Monoclinic PtS6F2 from first principles

This crystal was built from NiS6F2 (P-1) by replacing Ni by Pt.

Method
Our DFT code relaxed the cell in r2SCAN+rVV10, with our DFT code's soft PAW datasets, plane waves to 500 eV, Gaussian smearing of 0.02 eV. That geometry also served for the hybrid HSE06 (our DFT code) and the hybrid DD-r2SCANH+SOC (our DFT code). A copy was also relaxed with rVV10 (our DFT code).

Computing times, on virtual CPUs of a shared AMD EPYC server
Method | k-points | One run
r2SCAN+rVV10 (our DFT code) | 7×7×7 | 88 s on 1 CPU
r2SCAN+rVV10 (VASP) | 7×7×7 | not given
rVV10 (our DFT code) | 7×7×7 | 51 s on 1 CPU
mBJ (VASP) | 7×7×7 | not given
HSE06 (our DFT code) | 4×4×4 | 40 s on 2 CPUs
DD-r2SCANH+SOC (our DFT code) | 4×4×4 | 2.9 min on 6 CPUs
One run is the wall time to compute the 9-atom cell from scratch, at fixed geometry with those k-points, plus any analysis of its bands, orbitals and charges, which differs between methods. One run of DD-r2SCANH+SOC (our DFT code) leaves out the run for its permittivity.

The formation energy's elemental references include the S8 molecule. DD-r2SCANH is a dielectric-dependent global hybrid on r2SCAN, whose share of exact exchange is 1/ε∞. By the cell's electronic permittivity in r2SCAN, 1/ε∞ is 18.9%.

Structure
The crystal is monoclinic (C2/m). Its primitive cell in extended XYZ format, in Å:
9
Lattice="4.0922 0.1356 0.3142 1.2056 6.8704 0.0532 2.0959 2.6666 6.5003" pbc="T T T"
F 3.439 7.901 5.468
F 3.955 1.771 1.4
S 1.366 3.884 1.581
S 6.028 5.788 5.287
S 2.256 5.817 1.773
S 5.137 3.855 5.094
S 2.167 2.909 3.152
S 5.227 6.764 3.716
Pt 0 0 0

Pt has 2 F at 1.97 and 2 S at 2.27 Å.

Properties
Property | r2SCAN+rVV10 | HSE06 | rVV10 | DD-r2SCANH+SOC
Band gap (eV) | 1.72 | 2.58 | 1.32 | 3.00
Formation energy (eV/atom) | −0.540 | n/a | −0.542 | n/a
Volume per atom (Å³) | 19.74 | n/a | 20.26 | n/a
Harmonic-mean electron mass (m_e) | 1.096 | n/a | 1.110 | n/a
Harmonic-mean hole mass (m_e) | 1.06 | n/a | 1.12 | n/a
Highest TO phonon at Γ (cm⁻¹) | 552 | n/a | 508 | n/a

In r2SCAN+rVV10 the gap is indirect; the valence edge is mainly S p. HLE16 in the program VASP disagrees on the harmonic-mean hole mass, giving 1.80 m_e.

Stability
At 0 K, r2SCAN+rVV10 finds no imaginary vibration at the zone centre, though rVV10 finds almost no stiffness against one strain.